Relaxed structures: ZnCr2O4

In ZnCr2O4, one Zn atom in 4 was replaced by Cu or In. All runs used one cell of 28 atoms, in which the atoms and the lattice relaxed.

Cu substituting for Zn in ZnCr2O4 (I41/amd), 1 in 4, spin-polarized, relaxed in PBEsol (VASP):
28
Lattice="0 -4.1727 -4.1727 0 -4.1727 4.1727 -8.0898 0 0" pbc="T T T"
O -0.953 -3.242 -3.242
Cr -7.063 -3.131 -3.131
O -5.099 -2.999 -2.999
Zn -2.038 -2.086 -2.086
O -1.066 -5.328 -1.155
O -7.024 -3.017 -1.155
O -5.099 -1.173 -1.173
Cr -3.035 -5.226 -1.054
Cr -5.054 -3.119 -1.054
Cr -7.063 -1.042 -1.042
O -5 -5.1 -0.927
O -3.09 -3.245 -0.927
O -0.953 -0.931 -0.931
Zn 0 -4.173 0
Cu -4.045 0 0
O -3.09 -5.1 0.927
O -5 -3.245 0.927
O -7.136 -0.931 0.931
Cr -1.027 -1.042 1.042
Cr -5.054 -5.226 1.054
Cr -3.035 -3.119 1.053
O -7.024 -5.328 1.155
O -1.066 -3.017 1.155
O -2.99 -1.173 1.173
Zn -6.051 -2.086 2.086
O -2.99 -2.999 2.999
Cr -1.027 -3.131 3.131
O -7.136 -3.242 3.242

In substituting for Zn in ZnCr2O4 (I41/amd), 1 in 4, spin-polarized, relaxed in PBEsol (VASP):
{"group": "P-4m2", "cell": {"a": 5.958, "c": 8.239}, "sites": [["Cr", "4j", 0, 0.2508, 0.6186], ["Cr", "4k", 0.2546, 0.5, 0.8714], ["In", "1a", 0, 0, 0], ["O", "4j", 0, 0.2221, 0.3791], ["O", "4j", 0, 0.2877, 0.8574], ["O", "4k", 0.223, 0.5, 0.6291], ["O", "4k", 0.2743, 0.5, 0.1149], ["Zn", "1c", 0.5, 0.5, 0.5], ["Zn", "2g", 0, 0.5, 0.2487]]}
